Relaxed structures: Sc2Cu2In

Films of Sc2Cu2In were cut with (100) or (101) faces. Each has the bulk's composition, and bare surfaces. The in-plane lattice was held at the bulk's, and all atoms relaxed.

Sc2Cu2In (P4/mbm), relaxed in r2SCAN:
{"group": "P4/mbm", "cell": {"a": 7.181, "c": 3.474}, "sites": [["Cu", "4h", 0.1234, 0.3766, 0.5], ["In", "2b", 0, 0, 0.5], ["Sc", "4g", 0.1676, 0.6676, 0]]}

Sc2Cu2In (P4/mbm), relaxed in PBEsol:
{"group": "P4/mbm", "cell": {"a": 7.147, "c": 3.415}, "sites": [["Cu", "4h", 0.1237, 0.3763, 0.5], ["In", "2b", 0, 0, 0.5], ["Sc", "4g", 0.1676, 0.6676, 0]]}

The (100) surface of Sc2Cu2In (P4/mbm), 14.3 Å film, relaxed in r2SCAN:
20
Lattice="7.1811 0 0 0 3.4739 0 0 0 26.1197" pbc="T T F"
Sc 5.845 0 6.644
Cu 0.899 1.737 6.798
In 3.498 1.737 7.621
Cu 6.301 1.737 8.531
Sc 1.208 0 8.894
Sc 4.846 0 10.064
Cu 2.733 1.737 10.358
In 0.049 1.737 11.287
Cu 4.513 1.737 12.131
Sc 2.422 0 12.472
Sc 6.013 0 13.648
Cu 0.922 1.737 13.989
In 3.64 1.737 14.832
Cu 6.324 1.737 15.762
Sc 1.255 0 16.055
Sc 4.798 0 17.226
Cu 2.711 1.737 17.589
In 7.089 1.737 18.499
Cu 4.49 1.737 19.322
Sc 2.254 0 19.475

The (100) surface of Sc2Cu2In (P4/mbm), 14.3 Å film, relaxed in PBEsol:
20
Lattice="7.1479 0 0 0 3.4146 0 0 0 26.1197" pbc="T T F"
Sc 5.833 0 6.661
Cu 0.903 1.707 6.832
In 3.488 1.707 7.653
Cu 6.27 1.707 8.555
Sc 1.199 0 8.916
Sc 4.82 0 10.076
Cu 2.715 1.707 10.371
In 0.043 1.707 11.294
Cu 4.49 1.707 12.138
Sc 2.406 0 12.473
Sc 5.98 0 13.647
Cu 0.916 1.707 13.981
In 3.617 1.707 14.825
Cu 6.289 1.707 15.749
Sc 1.246 0 16.044
Sc 4.773 0 17.203
Cu 2.696 1.707 17.565
In 7.062 1.707 18.467
Cu 4.477 1.707 19.288
Sc 2.259 0 19.459

The (101) surface of Sc2Cu2In (P4/mbm), 12.3 Å film, relaxed in r2SCAN:
40
Lattice="7.1811 0 0 0 7.9771 0 0 0 24.8135" pbc="T T F"
Sc 4.881 5.347 6.621
Cu 1.029 2.059 6.656
In 3.625 2.588 7.024
Cu 6.248 3.266 7.42
Sc 2.327 7.804 7.581
Sc 5.982 0.691 7.973
Cu 2.68 5.005 8.041
In 0.061 5.787 8.429
Cu 4.434 6.643 8.747
Sc 1.206 2.915 9.092
Sc 4.798 4.004 9.596
Cu 0.862 0.194 9.796
In 3.586 1.076 10.062
Cu 6.279 1.823 10.447
Sc 2.425 6.102 10.567
Sc 5.889 7.155 11.072
Cu 2.699 3.477 11.32
In 7.157 4.292 11.631
Cu 4.455 5.043 12.139
Sc 1.189 1.397 12.156
Sc 4.78 2.423 12.657
Cu 0.864 6.755 12.675
In 3.567 7.506 13.182
Cu 6.29 0.344 13.494
Sc 2.298 4.643 13.742
Sc 6.016 5.696 14.247
Cu 2.689 1.997 14.366
In 7.176 2.745 14.752
Cu 4.452 3.627 15.017
Sc 1.207 7.794 15.217
Sc 4.797 0.905 15.722
Cu 0.844 5.155 16.066
In 3.651 6.011 16.384
Sc 2.391 3.13 16.84
Cu 6.27 6.793 16.772
Sc 5.917 3.994 17.233
Cu 2.658 0.555 17.393
In 0.034 1.233 17.79
Cu 4.619 1.762 18.157
Sc 1.291 6.451 18.192

The (101) surface of Sc2Cu2In (P4/mbm), 12.3 Å film, relaxed in PBEsol:
40
Lattice="7.1479 0 0 0 7.9216 0 0 0 24.8135" pbc="T T F"
Cu 1.017 1.997 6.724
Sc 4.856 5.292 6.688
In 3.607 2.532 7.103
Cu 6.218 3.225 7.482
Sc 2.318 7.708 7.634
Sc 5.955 0.657 8.021
Cu 2.667 4.945 8.102
In 0.058 5.715 8.496
Cu 4.416 6.573 8.814
Sc 1.201 2.876 9.129
Sc 4.776 3.965 9.63
Cu 0.857 0.181 9.812
In 3.571 1.054 10.092
Cu 6.248 1.805 10.462
Sc 2.411 6.057 10.596
Sc 5.866 7.101 11.092
Cu 2.688 3.447 11.322
In 7.126 4.257 11.637
Cu 4.435 5.01 12.135
Sc 1.187 1.388 12.155
Sc 4.761 2.406 12.659
Cu 0.861 6.706 12.678
In 3.552 7.459 13.177
Cu 6.262 0.348 13.491
Sc 2.292 4.614 13.721
Sc 5.985 5.659 14.218
Cu 2.674 1.989 14.351
In 7.145 2.74 14.721
Cu 4.431 3.613 15.001
Sc 1.202 7.751 15.183
Sc 4.775 0.918 15.685
Cu 0.842 5.143 15.999
In 3.632 6 16.317
Cu 6.241 6.771 16.712
Sc 2.381 3.138 16.792
Sc 5.892 4.008 17.179
Cu 2.644 0.569 17.332
In 0.033 1.262 17.71
Cu 4.591 1.797 18.089
Sc 1.282 6.424 18.126
